Relaxed structures: GeSi4

In GeSi4, one Si atom in 32 (site 3 of 4) was replaced by B or Sb. All runs used one cell of 40 atoms, in which the atoms and the lattice relaxed.

B substituting for Si (site 3 of 4) in GeSi4 (R-3m), 1 in 32, relaxed in PBEsol:
{"group": "R3m", "cell": {"a": 7.674, "c": 47.179}, "sites": [["B", "3a", 0, 0, 0.4752], ["Ge", "3a", 0, 0, 0.0755], ["Ge", "3a", 0, 0, 0.9249], ["Ge", "9b", 0.0039, 0.5019, 0.0771], ["Ge", "9b", 0.1683, 0.3365, 0.257], ["Si", "3a", 0, 0, 0.1263], ["Si", "3a", 0, 0, 0.2743], ["Si", "3a", 0, 0, 0.3241], ["Si", "3a", 0, 0, 0.5187], ["Si", "3a", 0, 0, 0.6767], ["Si", "3a", 0, 0, 0.7267], ["Si", "3a", 0, 0, 0.8741], ["Si", "9b", 0.0016, 0.5008, 0.2759], ["Si", "9b", 0.002, 0.501, 0.3255], ["Si", "9b", 0.0048, 0.5024, 0.4746], ["Si", "9b", 0.033, 0.5165, 0.1279], ["Si", "9b", 0.1673, 0.3345, 0.0082], ["Si", "9b", 0.1674, 0.3349, 0.8576], ["Si", "9b", 0.1678, 0.3355, 0.0578], ["Si", "9b", 0.1707, 0.3415, 0.2062]]}

Sb substituting for Si (site 3 of 4) in GeSi4 (R-3m), 1 in 32, relaxed in PBEsol:
{"group": "R3m", "cell": {"a": 7.787, "c": 47.444}, "sites": [["Ge", "3a", 0, 0, 0.075], ["Ge", "3a", 0, 0, 0.925], ["Ge", "9b", 0.0022, 0.5011, 0.9262], ["Ge", "9b", 0.1674, 0.3349, 0.4076], ["Sb", "3a", 0, 0, 0.5251], ["Si", "3a", 0, 0, 0.1256], ["Si", "3a", 0, 0, 0.2771], ["Si", "3a", 0, 0, 0.3264], ["Si", "3a", 0, 0, 0.4709], ["Si", "3a", 0, 0, 0.6742], ["Si", "3a", 0, 0, 0.7236], ["Si", "3a", 0, 0, 0.8745], ["Si", "9b", 0.001, 0.5005, 0.7245], ["Si", "9b", 0.001, 0.5005, 0.675], ["Si", "9b", 0.0033, 0.5016, 0.5243], ["Si", "9b", 0.0269, 0.5135, 0.8759], ["Si", "9b", 0.167, 0.3339, 0.6586], ["Si", "9b", 0.1671, 0.3343, 0.8081], ["Si", "9b", 0.1673, 0.3347, 0.6091], ["Si", "9b", 0.169, 0.338, 0.4583]]}
